LiAgVF6 (P312)

This crystal was modelled from Li2TiF6 (P-31m) by replacing 50% of the Li by Na in an ordered pattern, then replacing Ti by V, then replacing Na by Ag.

How was it computed?
We optimised the atoms and lattice with plane-wave r2SCAN in VASP, keeping the symmetry. For comparison we relaxed it with PBEsol (VASP) and the machine-learned potential CHGNet 0.3.0.

Computing times, on virtual CPUs of a shared Intel Xeon server
Method | k-points | One run
r2SCAN (VASP) | 7×7×7 | 4.2 min on 6 CPUs
PBEsol (VASP) | 7×7×7 | 2.1 min on 4 CPUs
OFR2 (VASP) | 7×7×7 | 4.1 min on 2 CPUs
HSE06 (VASP) | 4×4×4 | 13 min on 16 CPUs
CHGNet 0.3.0 | n/a | under 1 s on 1 CPU
One run is the wall time to compute the 9-atom cell from scratch, at fixed geometry with those k-points, plus any analysis of its bands, orbitals and charges, which differs between methods.

A machine-learned potential finds that this structure, once disturbed, distorts and gains at least 15 meV per atom. The spins were started parallel, and another order may lie lower. A review of the runs doubts the band gap from HSE06 (VASP), as the run may have ended in a false, metastable or unconverged electronic or spin state.

What does the calculation predict?
Formation energy (eV/atom): r2SCAN gives −2.708, PBEsol gives −2.431
Spin moment per atom (μB): r2SCAN gives 0.11, PBEsol gives 0.11
Volume per atom (Å³): r2SCAN gives 11.96, PBEsol gives 11.99, CHGNet 0.3.0 gives 13.00

It has no band gap in r2SCAN. PBEsol+DMFT in the program w2dynamics has no result, as it moved more charge than its fixed density allows.

What is known of its stability?
At 0 K, CHGNet 0.3.0 finds it unstable, with imaginary vibration at the zone centre (down to 263i cm⁻¹).

Where are the atoms?
The crystal is trigonal (P312). Its primitive cell in fractional coordinates:
a, b, c = 5.188, 5.188, 4.617 Å; α, β, γ = 90°, 90°, 120°
Ag 0.3333 0.6667 0
Li 0.6667 0.3333 0
F 0.3092 0.0364 0.2631
F 0.7273 0.0364 0.7369
F 0.9636 0.2727 0.2631
F 0.9636 0.6908 0.7369
F 0.7273 0.6908 0.2631
F 0.3092 0.2727 0.7369
V 0 0 0.5

Li has 6 F at 2.11 Å; V has 6 F at 1.87 Å; Ag has 6 F at 2.33 Å.